Relaxed structures: MnFePtNi

In MnFePtNi, every Pt atom was replaced by Co or Pd. Each began in the structure of MnFePtNi, and the atoms and the lattice relaxed within its symmetry.

MnFeCoNi (Pmmm), spin-polarized, relaxed in PBEsol (VASP):
{"group": "Pmmm", "cell": {"a": 3.465, "b": 3.489, "c": 3.493}, "sites": [["Co", "1d", 0.5, 0, 0.5], ["Fe", "1a", 0, 0, 0], ["Mn", "1g", 0, 0.5, 0.5], ["Ni", "1f", 0.5, 0.5, 0]]}

MnFePdNi (Pmmm), spin-polarized, relaxed in PBEsol (VASP):
{"group": "Pmmm", "cell": {"a": 3.637, "b": 3.649, "c": 3.669}, "sites": [["Fe", "1c", 0, 0, 0.5], ["Mn", "1h", 0.5, 0.5, 0.5], ["Ni", "1e", 0, 0.5, 0], ["Pd", "1b", 0.5, 0, 0]]}

MnFeCoNi (Pmm2), held on the lattice of MnFePtNi, spin-polarized, relaxed in PBEsol (VASP):
{"group": "Pmm2", "cell": {"a": 3.639, "b": 3.662, "c": 7.358}, "sites": [["Co", "1c", 0.5, 0, 0.2533], ["Co", "1c", 0.5, 0, 0.7468], ["Fe", "1a", 0, 0, 0.4999], ["Fe", "1a", 0, 0, 0.9999], ["Mn", "1d", 0.5, 0.5, 0.5], ["Mn", "1d", 0.5, 0.5, 0], ["Ni", "1b", 0, 0.5, 0.2509], ["Ni", "1b", 0, 0.5, 0.7491]]}
